Relaxed structures: InSbSSe2

Sheets with different numbers of (0001) layers were taken from layered InSbSSe2, stacked as in the bulk. Indices refer to the conventional cell of the ordered crystal (P3m1). Each sheet stands free in vacuum, and its atoms and in-plane lattice relaxed.

InSbSSe2 (P3m1), relaxed in rVV10:
{"group": "P3m1", "cell": {"a": 4.029, "c": 9.424}, "sites": [["In", "1b", "1/3", "2/3", 0.1908], ["S", "1a", 0, 0, 0.0098], ["Sb", "1c", "2/3", "1/3", 0.8148], ["Se", "1b", "1/3", "2/3", 0.6467], ["Se", "1c", "2/3", "1/3", 0.338]]}

A sheet of InSbSSe2 (P3m1), 1 layer, relaxed in r2SCAN+D3(BJ):
5
Lattice="3.9475 0 0 -1.9738 3.4187 0 0 0 19.514" pbc="T T F"
Se 1.974 1.14 6.573
In 0 2.279 7.902
S 0 0 9.615
Sb 1.974 1.14 11.386
Se 0 2.279 12.948

A sheet of InSbSSe2 (P3m1), 1 layer, relaxed in rVV10:
5
Lattice="4.023 0 0 -2.0115 3.484 0 0 0 19.514" pbc="T T F"
Se 2.012 1.161 6.502
In 0 2.323 7.865
S 0 0 9.615
Sb 2.012 1.161 11.424
Se 0 2.323 13.017

A sheet of InSbSSe2 (P3m1), 2 layers, relaxed in r2SCAN+D3(BJ):
10
Lattice="3.9487 0 0 -1.9743 3.4197 0 0 0 28.9372" pbc="T T F"
Se 1.974 1.14 6.571
In 0 2.28 7.9
S 0 0 9.611
Sb 1.974 1.14 11.381
Se 0 2.28 12.94
Se 1.974 1.14 16.003
In 0 2.28 17.335
S 0 0 19.04
Sb 1.974 1.14 20.811
Se 0 2.28 22.372

A sheet of InSbSSe2 (P3m1), 2 layers, relaxed in rVV10:
10
Lattice="4.0288 0 0 -2.0144 3.489 0 0 0 28.9372" pbc="T T F"
Se 2.014 1.163 6.504
In 0 2.326 7.864
S 0 0 9.613
Sb 2.014 1.163 11.419
Se 0 2.326 13.011
Se 2.014 1.163 15.929
In 0 2.326 17.3
S 0 0 19.039
Sb 2.014 1.163 20.848
Se 0 2.326 22.437

A sheet of InSbSSe2 (P3m1), 3 layers, relaxed in r2SCAN+D3(BJ):
15
Lattice="3.9488 0 0 -1.9744 3.4197 0 0 0 38.3603" pbc="T T F"
Se 1.974 1.14 6.567
In 0 2.28 7.896
S 0 0 9.607
Sb 1.974 1.14 11.377
Se 0 2.28 12.937
Se 1.974 1.14 16
In 0 2.28 17.333
S 0 0 19.034
Sb 1.974 1.14 20.807
Se 0 2.28 22.365
Se 1.974 1.14 25.431
In 0 2.28 26.764
S 0 0 28.466
Sb 1.974 1.14 30.238
Se 0 2.28 31.798

A sheet of InSbSSe2 (P3m1), 3 layers, relaxed in rVV10:
15
Lattice="4.0301 0 0 -2.015 3.4901 0 0 0 38.3603" pbc="T T F"
Se 2.015 1.163 6.491
In 0 2.327 7.85
S 0 0 9.599
Sb 2.015 1.163 11.406
Se 0 2.327 12.998
Se 2.015 1.163 15.926
In 0 2.327 17.297
S 0 0 19.035
Sb 2.015 1.163 20.846
Se 0 2.327 22.436
Se 2.015 1.163 25.365
In 0 2.327 26.736
S 0 0 28.474
Sb 2.015 1.163 30.284
Se 0 2.327 31.872
